Relaxed structures: Al4TiGeO10

One point defect at a time was put into Al4TiGeO10: O vacancy (next to 3 Al and 1 Ti); Al vacancy (site 2 of 2); Ti-on-Al antisite (site 2 of 2). The perfect cell has 48 atoms. Its lattice was held, and the atoms relaxed.

Al4TiGeO10 (Amm2), relaxed in HSE06:
{"group": "Amm2", "cell": {"a": 9.548, "b": 3.576, "c": 9.333}, "sites": [["Al", "4c", 0.1957, 0, 0.3606], ["Al", "4c", 0.3121, 0, 0.6386], ["Ge", "2b", 0.5, 0, 0.318], ["O", "2a", 0, 0, 0.2639], ["O", "2b", 0.5, 0, 0.7483], ["O", "4c", 0.1345, 0, 0.5453], ["O", "4c", 0.1846, 0, 0.8089], ["O", "4c", 0.3304, 0, 0.1873], ["O", "4c", 0.3663, 0, 0.4519], ["Ti", "2a", 0, 0, 0.6843]]}

Al4TiGeO10 (Amm2), relaxed in r2SCAN+D3(BJ):
{"group": "Amm2", "cell": {"a": 9.532, "b": 3.575, "c": 9.317}, "sites": [["Al", "4c", 0.1953, 0, 0.3606], ["Al", "4c", 0.3125, 0, 0.6383], ["Ge", "2b", 0.5, 0, 0.3174], ["O", "2a", 0, 0, 0.2664], ["O", "2b", 0.5, 0, 0.7472], ["O", "4c", 0.1346, 0, 0.5453], ["O", "4c", 0.1856, 0, 0.8099], ["O", "4c", 0.3297, 0, 0.186], ["O", "4c", 0.3664, 0, 0.4516], ["Ti", "2a", 0, 0, 0.6855]]}

A neutral O vacancy (next to 3 Al and 1 Ti) in Al4TiGeO10 (Amm2), 48-atom cell, relaxed in HSE06:
47
Lattice="0 5.3639 -4.6664 0 -5.3639 -4.6664 -9.5475 0 0" pbc="T T T"
Ge -4.772 -1.777 -7.638
O -7.803 0 -7.565
Ge -4.772 1.777 -7.638
O -0.021 -1.794 -7.157
O -0.021 1.794 -7.157
O -4.77 0 -6.973
O -6.404 -1.778 -6.422
O -3.123 -1.761 -6.415
Ti -0.033 0 -6.45
O -6.404 1.778 -6.422
O -3.123 1.761 -6.415
Al -6.567 -3.568 -5.965
Al -2.97 -3.577 -5.959
Al -6.567 3.568 -5.965
Al -2.97 3.577 -5.959
Al -6.607 0 -5.941
Al -3.008 0 -5.908
O -8.257 -3.572 -5.094
O -1.278 -3.588 -5.084
O -8.275 0 -5.088
O -1.312 0 -5.119
O -8.257 3.572 -5.094
O -1.278 3.588 -5.084
O -6.042 -3.572 -4.224
O -3.479 -3.605 -4.206
O -6.049 0 -4.206
O -3.508 0 -4.189
O -6.042 3.572 -4.224
O -3.479 3.605 -4.206
Al -7.672 -3.575 -3.373
Al -7.696 0 -3.387
Al -1.859 0 -3.377
Al -7.672 3.575 -3.373
Al -1.846 -3.596 -3.346
Al -1.846 3.596 -3.346
O -7.779 -1.787 -2.88
O -1.773 -1.785 -2.878
Ge -4.783 0 -2.938
O -7.779 1.787 -2.88
O -1.773 1.785 -2.878
O -0.002 0 -2.475
O -4.761 -1.813 -2.307
O -4.761 1.813 -2.307
Ti -0.001 -1.788 -1.724
O -6.362 0 -1.737
O -3.175 0 -1.735
Ti -0.001 1.788 -1.724

A neutral O vacancy (next to 3 Al and 1 Ti) in Al4TiGeO10 (Amm2), 48-atom cell, relaxed in PBEsol:
47
Lattice="0 5.3984 -4.684 0 -5.3984 -4.684 -9.548 0 0" pbc="T T T"
Ge -4.776 -1.79 -7.663
Ge -4.776 1.79 -7.663
O -7.791 0 -7.592
O -0.018 -1.793 -7.195
O -0.018 1.793 -7.195
O -4.778 0 -6.975
Ti -0.01 0 -6.467
O -6.414 -1.793 -6.439
O -3.118 -1.772 -6.437
O -6.414 1.793 -6.439
O -3.118 1.772 -6.437
Al -6.572 -3.592 -5.988
Al -2.968 -3.601 -5.985
Al -6.594 0 -5.97
Al -6.572 3.592 -5.988
Al -2.968 3.601 -5.985
Al -3.006 0 -5.935
O -8.266 -3.598 -5.114
O -1.276 -3.607 -5.105
O -8.28 0 -5.105
O -1.302 0 -5.141
O -8.266 3.598 -5.114
O -1.276 3.607 -5.105
O -6.05 -3.595 -4.238
O -3.479 -3.632 -4.223
O -6.056 0 -4.223
O -3.499 0 -4.207
O -6.05 3.595 -4.238
O -3.479 3.632 -4.223
Al -7.687 -3.599 -3.383
Al -1.84 -3.62 -3.36
Al -7.704 0 -3.384
Al -1.845 0 -3.383
Al -7.687 3.599 -3.383
Al -1.84 3.62 -3.36
Ge -4.781 0 -2.952
O -7.781 -1.801 -2.897
O -1.773 -1.802 -2.895
O -7.781 1.801 -2.897
O -1.773 1.802 -2.895
O -0.001 0 -2.505
O -4.761 -1.819 -2.294
O -4.761 1.819 -2.294
Ti -0.002 -1.803 -1.748
O -6.386 0 -1.743
O -3.153 0 -1.742
Ti -0.002 1.803 -1.748

A neutral O vacancy (next to 3 Al and 1 Ti) in Al4TiGeO10 (Amm2), 48-atom cell, relaxed in r2SCAN:
47
Lattice="0 5.3714 -4.6727 0 -5.3714 -4.6727 -9.5607 0 0" pbc="T T T"
Ge -4.781 -1.779 -7.647
O -7.804 0 -7.579
Ge -4.781 1.779 -7.647
O -0.025 -1.792 -7.185
O -0.025 1.792 -7.185
O -4.778 0 -6.974
Ti -0.025 0 -6.461
O -6.417 -1.781 -6.421
O -3.118 -1.761 -6.42
O -6.417 1.781 -6.421
O -3.118 1.761 -6.42
Al -6.575 -3.573 -5.971
Al -2.977 -3.582 -5.966
Al -6.575 3.573 -5.971
Al -2.977 3.582 -5.966
Al -6.609 0 -5.946
Al -3.016 0 -5.911
O -8.267 -3.579 -5.1
O -1.285 -3.588 -5.091
O -8.284 0 -5.093
O -1.315 0 -5.129
O -8.267 3.579 -5.1
O -1.285 3.588 -5.091
O -6.051 -3.578 -4.227
O -3.487 -3.607 -4.21
O -6.057 0 -4.208
O -3.513 0 -4.191
O -6.051 3.578 -4.227
O -3.487 3.607 -4.21
Al -7.686 -3.581 -3.378
Al -1.848 -3.59 -3.354
Al -7.71 0 -3.387
Al -1.856 0 -3.384
Al -7.686 3.581 -3.378
Al -1.848 3.59 -3.354
O -7.781 -1.791 -2.89
O -1.785 -1.785 -2.888
Ge -4.789 0 -2.938
O -7.781 1.791 -2.89
O -1.785 1.785 -2.888
O 0.001 0 -2.5
O -4.767 -1.817 -2.302
O -4.767 1.817 -2.302
Ti -0.001 -1.792 -1.734
O -6.376 0 -1.731
O -3.178 0 -1.727
Ti -0.001 1.792 -1.734

A neutral O vacancy (next to 3 Al and 1 Ti) in Al4TiGeO10 (Amm2), 48-atom cell, relaxed in r2SCAN+D3(BJ):
47
Lattice="0 5.3619 -4.6586 0 -5.3619 -4.6586 -9.5321 0 0" pbc="T T T"
Ge -4.767 -1.776 -7.62
O -7.777 0 -7.559
Ge -4.767 1.776 -7.62
O -0.023 -1.789 -7.168
O -0.023 1.789 -7.168
O -4.764 0 -6.949
O -6.398 -1.779 -6.398
O -3.108 -1.759 -6.396
Ti -0.024 0 -6.444
O -6.398 1.779 -6.398
O -3.108 1.759 -6.396
Al -6.555 -3.567 -5.952
Al -6.555 3.567 -5.952
Al -2.968 -3.576 -5.948
Al -6.587 0 -5.929
Al -3.006 0 -5.894
Al -2.968 3.576 -5.948
O -8.244 -3.572 -5.085
O -1.28 -3.586 -5.075
O -8.26 0 -5.078
O -1.309 0 -5.112
O -8.244 3.572 -5.085
O -1.28 3.586 -5.075
O -6.032 -3.57 -4.214
O -3.477 -3.604 -4.197
O -6.038 0 -4.196
O -3.503 0 -4.179
O -6.032 3.57 -4.214
O -3.477 3.604 -4.197
Al -7.665 -3.574 -3.368
Al -7.687 0 -3.377
Al -1.849 0 -3.372
Al -7.665 3.574 -3.368
Al -1.842 -3.591 -3.342
Al -1.842 3.591 -3.342
O -7.757 -1.788 -2.884
O -1.781 -1.784 -2.883
Ge -4.774 0 -2.927
O -7.757 1.788 -2.884
O -1.781 1.784 -2.883
O -0.001 0 -2.497
O -4.752 -1.813 -2.292
O -4.752 1.813 -2.292
Ti -0.002 -1.789 -1.734
O -6.359 0 -1.723
O -3.165 0 -1.72
Ti -0.002 1.789 -1.734

A neutral Al vacancy (site 2 of 2) in Al4TiGeO10 (Amm2), 48-atom cell, spin-polarized, relaxed in HSE06:
47
Lattice="0 5.3639 -4.6664 0 -5.3639 -4.6664 -9.5475 0 0" pbc="T T T"
Ge -4.83 -1.737 -7.633
O -7.818 0 -7.597
O -1.536 0 -7.593
Ge -4.83 1.737 -7.633
O -9.497 -1.835 -7.149
O -5.007 0 -7.084
O -9.497 1.835 -7.149
Ti -9.499 0 -6.525
O -6.473 -1.813 -6.447
O -3.166 -1.836 -6.4
O -6.473 1.813 -6.447
O -3.166 1.836 -6.4
Al -6.569 -3.592 -5.981
Al -6.562 0 -6.008
Al -6.569 3.592 -5.981
Al -2.984 -3.629 -5.881
Al -2.984 3.629 -5.881
O -8.269 -3.606 -5.101
O -1.288 -3.549 -5.061
O -8.279 0 -5.113
O -1.288 3.549 -5.061
O -8.269 3.606 -5.101
O -1.036 0 -4.954
O -6.04 0 -4.265
O -6.063 -3.511 -4.246
O -3.445 0 -4.218
O -6.063 3.511 -4.246
O -3.482 -3.655 -4.136
O -3.482 3.655 -4.136
Al -7.691 -3.532 -3.377
Al -7.645 0 -3.425
Al -7.691 3.532 -3.377
Al -1.82 -3.622 -3.333
Al -1.924 0 -3.327
Al -1.82 3.622 -3.333
Ge -4.738 0 -3.039
O -7.804 -1.732 -2.901
O -7.804 1.732 -2.901
O -1.819 -1.842 -2.827
O -1.819 1.842 -2.827
O -0.121 0 -2.439
O -4.755 -1.818 -2.31
O -4.755 1.818 -2.31
O -6.333 0 -1.772
Ti -0.015 -1.771 -1.708
O -3.127 0 -1.689
Ti -0.015 1.771 -1.708

A neutral Al vacancy (site 2 of 2) in Al4TiGeO10 (Amm2), 48-atom cell, spin-polarized, relaxed in PBEsol:
47
Lattice="0 5.3984 -4.684 0 -5.3984 -4.684 -9.548 0 0" pbc="T T T"
O -1.545 0 -7.683
Ge -4.777 -1.742 -7.639
O -7.806 0 -7.575
Ge -4.777 1.742 -7.639
O -9.514 -1.844 -7.169
O -9.514 1.844 -7.169
O -4.996 0 -7.094
O -3.173 -1.856 -6.497
Ti -9.546 0 -6.541
O -3.173 1.856 -6.497
O -6.454 -1.822 -6.426
O -6.454 1.822 -6.426
Al -6.569 -3.605 -5.97
Al -2.994 -3.62 -5.962
Al -6.552 0 -6.023
Al -6.569 3.605 -5.97
Al -2.994 3.62 -5.962
O -8.274 -3.624 -5.089
O -1.295 -3.568 -5.101
O -8.302 0 -5.089
O -8.274 3.624 -5.089
O -1.295 3.568 -5.101
O -1.006 0 -5.006
O -6.064 0 -4.26
O -3.444 0 -4.253
O -3.5 -3.683 -4.225
O -6.061 -3.546 -4.223
O -6.061 3.546 -4.223
O -3.5 3.683 -4.225
Al -7.687 -3.565 -3.352
Al -7.694 0 -3.375
Al -1.838 0 -3.378
Al -7.687 3.565 -3.352
Al -1.87 -3.635 -3.347
Al -1.87 3.635 -3.347
Ge -4.778 0 -3.003
O -7.788 -1.765 -2.885
O -1.791 -1.819 -2.906
O -7.788 1.765 -2.885
O -1.791 1.819 -2.906
O -0.051 0 -2.451
O -4.78 -1.788 -2.315
O -4.78 1.788 -2.315
O -3.11 0 -1.752
Ti -0.002 -1.797 -1.706
O -6.386 0 -1.742
Ti -0.002 1.797 -1.706

A neutral Al vacancy (site 2 of 2) in Al4TiGeO10 (Amm2), 48-atom cell, spin-polarized, relaxed in r2SCAN:
47
Lattice="0 5.3714 -4.6727 0 -5.3714 -4.6727 -9.5607 0 0" pbc="T T T"
Ge -4.814 -1.735 -7.627
O -7.815 0 -7.59
O -1.551 0 -7.625
Ge -4.814 1.735 -7.627
O -9.515 -1.837 -7.163
O -9.515 1.837 -7.163
O -5.007 0 -7.082
Ti -9.528 0 -6.531
O -6.468 -1.817 -6.432
O -3.183 -1.844 -6.431
O -6.468 1.817 -6.432
O -3.183 1.844 -6.431
Al -6.576 -3.595 -5.969
Al -6.566 0 -6.007
Al -6.576 3.595 -5.969
Al -2.996 -3.622 -5.909
Al -2.996 3.622 -5.909
O -8.278 -3.608 -5.092
O -1.299 -3.556 -5.075
O -8.293 0 -5.105
O -8.278 3.608 -5.092
O -1.299 3.556 -5.075
O -1.036 0 -4.974
O -6.055 0 -4.259
O -3.449 0 -4.25
O -3.498 -3.669 -4.17
O -6.065 -3.521 -4.232
O -6.065 3.521 -4.232
O -3.498 3.669 -4.17
Al -7.694 -3.54 -3.366
Al -7.675 0 -3.407
Al -7.694 3.54 -3.366
Al -1.85 -3.625 -3.337
Al -1.897 0 -3.349
Al -1.85 3.625 -3.337
Ge -4.759 0 -3.03
O -1.818 -1.833 -2.864
O -7.802 -1.743 -2.896
O -7.802 1.743 -2.896
O -1.818 1.833 -2.864
O -0.095 0 -2.458
O -4.767 -1.797 -2.319
O -4.767 1.797 -2.319
O -6.364 0 -1.751
Ti -0.009 -1.78 -1.706
O -3.118 0 -1.724
Ti -0.009 1.78 -1.706

A neutral Al vacancy (site 2 of 2) in Al4TiGeO10 (Amm2), 48-atom cell, spin-polarized, relaxed in r2SCAN+D3(BJ):
47
Lattice="0 5.3619 -4.6586 0 -5.3619 -4.6586 -9.5321 0 0" pbc="T T T"
Ge -4.796 -1.73 -7.6
O -7.79 0 -7.571
O -1.548 0 -7.608
Ge -4.796 1.73 -7.6
O -9.489 -1.834 -7.147
O -4.99 0 -7.054
O -9.489 1.834 -7.147
Ti -9.501 0 -6.517
O -6.455 -1.812 -6.406
O -3.164 -1.834 -6.404
O -6.455 1.812 -6.406
O -3.164 1.834 -6.404
Al -6.554 -3.588 -5.95
Al -6.548 0 -5.987
Al -6.554 3.588 -5.95
Al -2.989 -3.613 -5.892
Al -2.989 3.613 -5.892
O -8.253 -3.605 -5.077
O -1.294 -3.549 -5.061
O -8.273 0 -5.088
O -1.294 3.549 -5.061
O -8.253 3.605 -5.077
O -1.037 0 -4.965
O -3.488 -3.664 -4.156
O -6.045 -3.514 -4.217
O -6.037 0 -4.244
O -3.442 0 -4.246
O -6.045 3.514 -4.217
O -3.488 3.664 -4.156
Al -7.671 -3.534 -3.355
Al -7.655 0 -3.395
Al -7.671 3.534 -3.355
Al -1.842 -3.618 -3.326
Al -1.891 0 -3.344
Al -1.842 3.618 -3.326
Ge -4.745 0 -3.015
O -1.817 -1.828 -2.86
O -7.776 -1.74 -2.889
O -7.776 1.74 -2.889
O -1.817 1.828 -2.86
O -0.093 0 -2.458
O -4.752 -1.799 -2.308
O -4.752 1.799 -2.308
Ti -0.009 -1.776 -1.704
O -6.339 0 -1.741
O -3.117 0 -1.721
Ti -0.009 1.776 -1.704

A neutral Ti-on-Al antisite (site 2 of 2) in Al4TiGeO10 (Amm2), 48-atom cell, spin-polarized, relaxed in HSE06:
48
Lattice="0 5.3639 -4.6664 0 -5.3639 -4.6664 -9.5475 0 0" pbc="T T T"
Ge -4.795 -1.8 -7.655
Ge -4.795 1.8 -7.655
O -7.797 0 -7.568
O -1.681 0 -7.638
O -9.536 -1.794 -7.132
O -9.536 1.794 -7.132
O -4.865 0 -7.046
O -6.411 -1.794 -6.43
O -3.167 -1.839 -6.449
Ti -9.542 0 -6.398
O -6.411 1.794 -6.43
O -3.167 1.839 -6.449
Al -6.582 -3.57 -5.966
Al -2.977 -3.597 -5.952
Al -6.561 0 -5.98
Al -6.582 3.57 -5.966
Al -2.977 3.597 -5.952
Ti -2.961 0 -5.928
O -8.269 -3.575 -5.09
O -1.285 -3.529 -5.096
O -8.233 0 -5.113
O -1.285 3.529 -5.096
O -8.269 3.575 -5.09
O -1.199 0 -5.018
O -3.5 -3.558 -4.216
O -6.064 -3.547 -4.232
O -6.037 0 -4.225
O -6.064 3.547 -4.232
O -3.5 3.558 -4.216
O -3.479 0 -4.084
Al -7.689 -3.573 -3.368
Al -1.855 -3.561 -3.386
Al -7.679 0 -3.391
Al -7.689 3.573 -3.368
Al -1.855 3.561 -3.386
Al -1.832 0 -3.304
O -7.791 -1.778 -2.892
O -1.749 -1.787 -2.876
Ge -4.813 0 -2.923
O -7.791 1.778 -2.892
O -1.749 1.787 -2.876
O -0.006 0 -2.441
O -4.796 -1.78 -2.3
O -4.796 1.78 -2.3
Ti -9.543 -1.794 -1.721
O -6.406 0 -1.739
O -3.127 0 -1.672
Ti -9.543 1.794 -1.721

A neutral Ti-on-Al antisite (site 2 of 2) in Al4TiGeO10 (Amm2), 48-atom cell, spin-polarized, relaxed in PBEsol:
48
Lattice="0 5.3984 -4.684 0 -5.3984 -4.684 -9.548 0 0" pbc="T T T"
Ge -4.8 -1.8 -7.68
O -1.725 0 -7.683
Ge -4.8 1.8 -7.68
O -7.789 0 -7.6
O -0.005 -1.811 -7.191
O -0.005 1.811 -7.191
O -4.828 0 -7.027
O -6.412 -1.803 -6.448
O -3.142 -1.821 -6.449
Ti -0.008 0 -6.439
O -6.412 1.803 -6.448
O -3.142 1.821 -6.449
Al -6.585 -3.592 -5.991
Al -2.982 -3.611 -5.976
Al -6.572 0 -5.996
Al -6.585 3.592 -5.991
Al -2.982 3.611 -5.976
Ti -2.885 0 -5.947
O -8.277 -3.593 -5.112
O -1.285 -3.554 -5.121
O -8.234 0 -5.131
O -8.277 3.593 -5.112
O -1.285 3.554 -5.121
O -1.222 0 -5.009
O -6.071 -3.58 -4.247
O -3.495 -3.577 -4.227
O -6.039 0 -4.234
O -6.071 3.58 -4.247
O -3.495 3.577 -4.227
O -3.479 0 -4.144
Al -7.707 -3.601 -3.379
Al -1.836 -3.581 -3.402
Al -7.696 0 -3.405
Al -7.707 3.601 -3.379
Al -1.836 3.581 -3.402
Al -1.839 0 -3.292
O -7.782 -1.792 -2.902
O -1.774 -1.799 -2.886
Ge -4.809 0 -2.932
O -7.782 1.792 -2.902
O -1.774 1.799 -2.886
O -0.008 0 -2.472
O -4.774 -1.803 -2.288
O -4.774 1.803 -2.288
Ti -9.544 -1.806 -1.747
O -6.402 0 -1.739
O -3.127 0 -1.693
Ti -9.544 1.806 -1.747

A neutral Ti-on-Al antisite (site 2 of 2) in Al4TiGeO10 (Amm2), 48-atom cell, spin-polarized, relaxed in r2SCAN:
48
Lattice="0 5.3714 -4.6727 0 -5.3714 -4.6727 -9.5607 0 0" pbc="T T T"
Ge -4.805 -1.794 -7.663
O -1.728 0 -7.677
Ge -4.805 1.794 -7.663
O -7.793 0 -7.585
O -0.003 -1.804 -7.173
O -0.003 1.804 -7.173
O -4.845 0 -7.033
O -6.414 -1.795 -6.43
O -3.158 -1.823 -6.436
Ti -0.012 0 -6.414
O -6.414 1.795 -6.43
O -3.158 1.823 -6.436
Al -6.588 -3.575 -5.972
Al -2.989 -3.596 -5.958
Al -6.576 0 -5.982
Al -6.588 3.575 -5.972
Al -2.989 3.596 -5.958
Ti -2.898 0 -5.931
O -8.279 -3.575 -5.099
O -1.292 -3.529 -5.108
O -8.235 0 -5.12
O -1.292 3.529 -5.108
O -8.279 3.575 -5.099
O -1.222 0 -4.988
O -6.073 -3.557 -4.235
O -3.506 -3.556 -4.217
O -6.042 0 -4.224
O -6.073 3.557 -4.235
O -3.506 3.556 -4.217
O -3.491 0 -4.113
Al -7.707 -3.583 -3.374
Al -1.849 -3.561 -3.398
Al -7.697 0 -3.404
Al -7.707 3.583 -3.374
Al -1.849 3.561 -3.398
Al -1.85 0 -3.285
O -7.789 -1.782 -2.897
O -1.777 -1.79 -2.88
Ge -4.82 0 -2.927
O -7.789 1.782 -2.897
O -1.777 1.79 -2.88
O -0.01 0 -2.459
O -4.785 -1.789 -2.296
O -4.785 1.789 -2.296
Ti -9.556 -1.798 -1.733
O -6.404 0 -1.731
O -3.129 0 -1.676
Ti -9.556 1.798 -1.733

A neutral Ti-on-Al antisite (site 2 of 2) in Al4TiGeO10 (Amm2), 48-atom cell, spin-polarized, relaxed in r2SCAN+D3(BJ):
48
Lattice="0 5.3619 -4.6586 0 -5.3619 -4.6586 -9.5321 0 0" pbc="T T T"
O -1.725 0 -7.659
Ge -4.791 -1.791 -7.635
O -7.768 0 -7.565
Ge -4.791 1.791 -7.635
O -0.003 -1.8 -7.157
O -0.003 1.8 -7.157
O -4.83 0 -7.01
O -6.395 -1.792 -6.407
O -3.148 -1.82 -6.414
Ti -0.012 0 -6.398
O -6.395 1.792 -6.407
O -3.148 1.82 -6.414
Al -6.568 -3.568 -5.953
Al -6.556 0 -5.962
Al -6.568 3.568 -5.953
Al -2.981 -3.589 -5.939
Ti -2.891 0 -5.913
Al -2.981 3.589 -5.939
O -8.256 -3.569 -5.084
O -1.287 -3.521 -5.093
O -8.212 0 -5.105
O -1.287 3.521 -5.093
O -8.256 3.569 -5.084
O -1.215 0 -4.973
O -6.054 -3.551 -4.222
O -3.497 -3.549 -4.203
O -6.024 0 -4.211
O -3.497 3.549 -4.203
O -6.054 3.551 -4.222
O -3.481 0 -4.1
Al -7.685 -3.577 -3.364
Al -1.842 -3.555 -3.388
Al -7.676 0 -3.392
Al -7.685 3.577 -3.364
Al -1.842 3.555 -3.388
Al -1.844 0 -3.275
O -7.764 -1.78 -2.892
O -1.773 -1.786 -2.874
Ge -4.806 0 -2.914
O -7.764 1.78 -2.892
O -1.773 1.786 -2.874
O -0.007 0 -2.457
O -4.771 -1.785 -2.286
O -4.771 1.785 -2.286
Ti -9.527 -1.795 -1.733
O -6.388 0 -1.722
O -3.118 0 -1.667
Ti -9.527 1.795 -1.733
